Relaxed structures: BaTeP2O8

In BaTeP2O8, every Te atom was replaced by S or Se. Each began in the structure of BaTeP2O8, and the atoms and the lattice relaxed within its symmetry.

BaTeP2O8 (C2/m), unstable to distortion according to a learned potential, relaxed in PBEsol (Quantum ESPRESSO):
{"group": "C2/m", "cell": {"a": 8.273, "b": 5.349, "c": 8.095, "beta": 94.25}, "sites": [["Ba", "2a", 0, 0, 0], ["O", "4i", 0.1947, 0.5, 0.1122], ["O", "4i", 0.2474, 0.5, 0.4352], ["O", "8j", 0.0173, 0.2625, 0.2937], ["P", "4i", 0.1264, 0.5, 0.2806], ["Te", "2c", 0, 0, 0.5]]}

BaTeP2O8 (C2/m), unstable to distortion according to a learned potential, relaxed in r2SCAN (VASP):
{"group": "C2/m", "cell": {"a": 8.252, "b": 5.351, "c": 8.118, "beta": 94.51}, "sites": [["Ba", "2a", 0, 0, 0], ["O", "4i", 0.1921, 0.5, 0.1144], ["O", "4i", 0.248, 0.5, 0.434], ["O", "8j", 0.0164, 0.2636, 0.296], ["P", "4i", 0.1248, 0.5, 0.2818], ["Te", "2c", 0, 0, 0.5]]}

BaTeP2O8 (C2/m), unstable to distortion according to a learned potential, relaxed in AM05 (VASP):
{"group": "C2/m", "cell": {"a": 8.398, "b": 5.362, "c": 8.11, "beta": 93.67}, "sites": [["Ba", "2a", 0, 0, 0], ["O", "4i", 0.1977, 0.5, 0.1107], ["O", "4i", 0.246, 0, 0.5686], ["O", "8j", 0.0244, 0.2625, 0.2961], ["P", "4i", 0.1317, 0.5, 0.2806], ["Te", "2c", 0, 0, 0.5]]}

BaTeP2O8 (C2/m), unstable to distortion according to a learned potential, relaxed in MS0 (VASP):
{"group": "C2/m", "cell": {"a": 8.341, "b": 5.361, "c": 8.14, "beta": 94.02}, "sites": [["Ba", "2a", 0, 0, 0], ["O", "4i", 0.1952, 0.5, 0.1139], ["O", "4i", 0.2485, 0, 0.5681], ["O", "8j", 0.0217, 0.2637, 0.2965], ["P", "4i", 0.129, 0.5, 0.2817], ["Te", "2c", 0, 0, 0.5]]}

BaSP2O8 (C2/m), unstable to distortion according to a learned potential, relaxed in PBEsol (Quantum ESPRESSO):
{"group": "C2/m", "cell": {"a": 7.896, "b": 5.167, "c": 7.757, "beta": 95.93}, "sites": [["Ba", "2a", 0, 0, 0], ["O", "4i", 0.1859, 0.5, 0.1198], ["O", "4i", 0.2351, 0, 0.5438], ["O", "8j", 0.0122, 0.2551, 0.3135], ["P", "4i", 0.1273, 0.5, 0.3], ["S", "2c", 0, 0, 0.5]]}

BaSP2O8 (C2/m), unstable to distortion according to a learned potential, relaxed in r2SCAN (VASP):
{"group": "C2/m", "cell": {"a": 7.877, "b": 5.179, "c": 7.795, "beta": 96.22}, "sites": [["Ba", "2a", 0, 0, 0], ["O", "4i", 0.185, 0.5, 0.1231], ["O", "4i", 0.2361, 0, 0.5439], ["O", "8j", 0.0113, 0.2567, 0.3141], ["P", "4i", 0.126, 0.5, 0.301], ["S", "2c", 0, 0, 0.5]]}

BaSP2O8 (C2/m), unstable to distortion according to a learned potential, relaxed in AM05 (VASP):
{"group": "C2/m", "cell": {"a": 7.978, "b": 5.178, "c": 7.794, "beta": 95.43}, "sites": [["Ba", "2a", 0, 0, 0], ["O", "4i", 0.188, 0.5, 0.119], ["O", "4i", 0.2318, 0, 0.5473], ["O", "8j", 0.0169, 0.2548, 0.3144], ["P", "4i", 0.1305, 0.5, 0.2995], ["S", "2c", 0, 0, 0.5]]}

BaSP2O8 (C2/m), unstable to distortion according to a learned potential, relaxed in MS0 (VASP):
{"group": "C2/m", "cell": {"a": 7.948, "b": 5.181, "c": 7.824, "beta": 95.68}, "sites": [["Ba", "2a", 0, 0, 0], ["O", "4i", 0.1869, 0.5, 0.1225], ["O", "4i", 0.2338, 0, 0.5467], ["O", "8j", 0.0154, 0.2563, 0.3148], ["P", "4i", 0.129, 0.5, 0.3008], ["S", "2c", 0, 0, 0.5]]}

BaSeP2O8 (C2/m), relaxed in PBEsol (Quantum ESPRESSO):
{"group": "C2/m", "cell": {"a": 8.067, "b": 5.242, "c": 7.86, "beta": 95.32}, "sites": [["Ba", "2a", 0, 0, 0], ["O", "4i", 0.1893, 0.5, 0.1171], ["O", "4i", 0.2431, 0, 0.5502], ["O", "8j", 0.0146, 0.2583, 0.3063], ["P", "4i", 0.1272, 0.5, 0.2933], ["Se", "2c", 0, 0, 0.5]]}

BaSeP2O8 (C2/m), relaxed in AM05 (VASP):
{"group": "C2/m", "cell": {"a": 8.168, "b": 5.255, "c": 7.897, "beta": 94.74}, "sites": [["Ba", "2a", 0, 0, 0], ["O", "4i", 0.1919, 0.5, 0.1161], ["O", "4i", 0.239, 0, 0.554], ["O", "8j", 0.0201, 0.2581, 0.3073], ["P", "4i", 0.1311, 0.5, 0.2928], ["Se", "2c", 0, 0, 0.5]]}

BaSeP2O8 (C2/m), relaxed in MS0 (VASP):
{"group": "C2/m", "cell": {"a": 8.128, "b": 5.257, "c": 7.915, "beta": 95.03}, "sites": [["Ba", "2a", 0, 0, 0], ["O", "4i", 0.1902, 0.5, 0.1196], ["O", "4i", 0.2411, 0, 0.553], ["O", "8j", 0.0181, 0.2595, 0.3083], ["P", "4i", 0.1291, 0.5, 0.2944], ["Se", "2c", 0, 0, 0.5]]}
